Relaxed structures: NaSb3F10

In NaSb3F10, one Sb atom in 6 was replaced by Si, As or Pb. All runs used one cell of 28 atoms, in which the atoms and the lattice relaxed.

NaSb3F10 (P63), relaxed in PBE:
{"group": "P6_3", "cell": {"a": 8.405, "c": 8.112}, "sites": [["F", "2b", "1/3", "2/3", 0.2611], ["F", "6c", 0.0375, 0.5435, 0.724], ["F", "6c", 0.1118, 0.8844, 0.6602], ["F", "6c", 0.1875, 0.3979, 0.0068], ["Na", "2b", "1/3", "2/3", 0.8393], ["Sb", "6c", 0.1191, 0.3408, 0.2398]]}

As substituting for Sb in NaSb3F10 (P63), 1 in 6, relaxed in PBE:
28
Lattice="0.0459 -0.0407 8.1377 8.3115 -0.018 0.0478 -4.1713 7.3893 -0.0607" pbc="T T T"
Na -0.004 4.959 1.239
F 4.306 2.408 1.952
Sb 6.373 1.695 2.106
Sb 2.294 0.769 2.176
F 2.025 3.953 2.18
F -1.622 3.646 2.27
As 3.605 4.813 2.25
F -0.215 7.044 2.274
F 0.05 1.59 2.724
F 2.729 6.293 2.761
F -2.76 6.514 2.804
F 3.918 4.362 3.941
F 2.537 1.361 4.038
F 5.923 1.515 4.015
Na 4.205 2.383 5.399
F 0.032 4.919 6.006
Sb -2.176 5.76 6.138
Sb 0.475 2.496 6.176
Sb 1.859 6.501 6.171
F 4.376 0.233 6.339
F 2.267 3.354 6.3
F 5.898 3.763 6.254
F 1.455 0.874 6.845
F 4.186 5.736 6.765
F 6.907 0.828 6.852
F -1.717 5.809 8.048
F 0.118 2.947 8.055
F 1.652 6.021 8.059

Pb substituting for Sb in NaSb3F10 (P63), 1 in 6, spin-polarized, relaxed in PBE:
28
Lattice="-0.1376 -0.0054 7.9091 8.5837 0.1591 -0.1419 -4.1546 7.2222 0.0667" pbc="T T T"
F 0.076 2.797 0.007
Na 0.217 4.758 1.323
F 4.794 2.151 1.391
Pb 4.115 4.926 1.89
Sb 2.514 0.918 1.952
Sb 6.764 1.871 1.95
F 2.205 3.792 2.075
F -1.817 3.716 2.162
F 2.776 7.084 2.234
F -0.188 6.833 2.297
F 0.026 1.9 2.808
F -2.82 6.727 2.754
F 2.811 1.537 3.776
F 6.092 1.848 3.763
F 4.45 4.675 4.13
Na 4.208 2.607 5.259
F -0.041 4.768 5.805
F 4.293 0.33 6
Sb 0.27 2.494 5.991
Sb 1.735 6.403 5.972
Sb -2.572 5.51 6.058
F 2.111 3.207 6.174
F 6.053 3.695 6.237
F 1.153 0.742 6.548
F 6.832 0.816 6.6
F 4.207 5.575 6.794
F 1.537 5.857 7.832
F -1.858 5.719 7.91
